CaMgCu4O6 (Pmm2)

CaMgCu4O6 was derived from SrCu2O3 (Pmmn) by replacing 50% of the Sr by Ca in an ordered pattern, then replacing Sr by Pb, then replacing Pb by Mg.

We optimised the atoms and lattice with plane-wave PBEsol in VASP, keeping the symmetry. For comparison we relaxed it with the machine-learned potential PET-OMat-S.

Computing times, on virtual CPUs of a shared Intel Xeon server
Method | k-points | One run
PBEsol (VASP) | 8×3×8 | not given
MVS (VASP) | 8×3×8 | not given
r2SCAN (VASP) | 8×3×8 | not given
HSE06 (VASP) | 4×2×5 | not given
PET-OMat-S | n/a | under 1 s on 1 CPU
PBEsol+DMFT (w2dynamics) | 10×10×4 | 24 min on 8 CPUs
One run is the wall time to compute the 12-atom cell from scratch, at fixed geometry with those k-points, plus any analysis of its bands, orbitals and charges, which differs between methods. DMFT's k-points and times are for primitive cells, which can have fewer atoms, and one run covers its bands and all the iterations of its loop.

The density of states is a broadened average over interpolated bands, and can be 20% or more from the value at the Fermi level itself.

Method | Formation energy (eV/atom) | Volume per atom (Å³) | Bulk modulus (GPa) | Density of states within 0.4 eV of E_F (states/eV per atom)
PBEsol | −1.372 | 10.86 | n/a | 0.33
PET-OMat-S | n/a | 11.42 | 83 | n/a

It has no band gap in PBEsol, and the states at the Fermi level are mainly Cu d and O p. Dynamical mean-field theory (PBEsol+DMFT in w2dynamics; U = 9.4 eV and J = 0.98 eV on Cu d; a static U of 8 eV on O p) describes the paramagnet at 600 K. Such results depend on U and J, and a gap is typically 0.6 eV off. The paramagnet is an insulator, whose states are 43% Cu d just below the gap and 82% just above. It has a gap of about 2.0 eV and unscreened d moments of up to 0.8 μB.

At 0 K, PET-OMat-S finds no imaginary vibration in a supercell of 48 atoms.

The crystal is orthorhombic (Pmm2). Its primitive cell in JSON:
{"lattice_angstrom": [[3.9837, 0.0, 0.0], [0.0, 9.9826, 0.0], [0.0, 0.0, 3.2778]], "species": ["O", "O", "O", "O", "O", "O", "Cu", "Cu", "Cu", "Cu", "Ca", "Mg"], "fractional": [[0.0, 0.5, 0.0198], [0.5, 0.0, 0.8142], [0.0, 0.8196, 0.6309], [0.5, 0.6424, 0.4217], [0.0, 0.1804, 0.6309], [0.5, 0.3576, 0.4217], [0.0, 0.3475, 0.3574], [0.5, 0.1791, 0.641], [0.0, 0.6525, 0.3574], [0.5, 0.8209, 0.641], [0.0, 0.0, 0.1584], [0.5, 0.5, 0.9056]]}